Bi6Se4S2Te3 (Cm)

Bi6Se4S2Te3 was built from Bi2Se2Te (R-3m) by replacing 33.3% of the Se by S in an ordered pattern.

We optimised the atoms and lattice with plane-wave HSE06+D3 in VASP, keeping the symmetry. For comparison we relaxed it with r2SCAN+D3(BJ) (VASP) and the machine-learned potential PET-OMat-S+D3(BJ).

Computing times, on virtual CPUs of a shared Intel Xeon server
Method | k-points | One run
HSE06+D3 (VASP) | 2×2×2 | 6 min on 16 CPUs
r2SCAN+D3(BJ) (VASP) | 4×4×3 | 4 min on 6 CPUs
PBEsol0 (VASP) | 2×2×2 | 4.3 min on 12 CPUs
PET-OMat-S+D3(BJ) | n/a | under 1 s on 1 CPU
One run is the wall time to compute the 15-atom cell from scratch, at fixed geometry with those k-points, plus any analysis of its bands, orbitals and charges, which differs between methods. Semilocal runs correct the energies, forces and stresses of HSE06+D3 (VASP) for a coarse k-mesh, and a single run's time leaves them out.

Spin-orbit coupling is left out of the properties listed below, though the crystal holds Bi and Te. The formation energy's elemental references include the S8 molecule. HSE06+D3 (VASP): In tests on layered crystals, this functional mostly had a layer's own lattice within 1%, but put the layers 2 to 3% too far apart. The HSE06+D3 k-mesh is coarse, which can put its gap about 0.05 eV off.

Monoclinic, Cm (No. 8), with a = 7.263 Å, b = 12.575 Å, c = 10.272 Å, β = 103.6°
S 4b (0.385, 0.1665, 0.6533)
Se 2a (0.879, 0, 0.6363), 4b (0.453, 0.3324, 0.3605), 2a (0.453, 0, 0.3605)
Te 4b (0.165, 0.1655, 0.9970), 2a (0.668, 0, 0.9961)
Bi 2a (0.071, 0, 0.2112), 4b (0.070, 0.3332, 0.2102), 2a (0.266, 0, 0.7847), 4b (0.259, 0.3315, 0.7846)

Property | Method and value
Band gap (eV) | HSE06+D3 gives 1.55, r2SCAN+D3(BJ) gives 1.18
Formation energy (eV/atom) | r2SCAN+D3(BJ) gives −0.345, PET-OMat-S+D3(BJ) gives −0.316
Volume per atom (Å³) | HSE06+D3 gives 30.39, r2SCAN+D3(BJ) gives 30.24, PET-OMat-S+D3(BJ) gives 29.36
Bulk modulus (GPa) | PET-OMat-S+D3(BJ) gives 36

In HSE06+D3 the gap is nearly direct in this ordered cell; the conduction edge is mainly Bi p and Te s. The hybrid PBEsol0 in the program VASP disagrees on the band gap, giving 2.19 eV. Rev-vdW-DF2 in the program VASP disagrees on the band gap, giving 0.70 eV.

At 0 K, PET-OMat-S+D3(BJ) finds no imaginary vibration in a supercell of 60 atoms.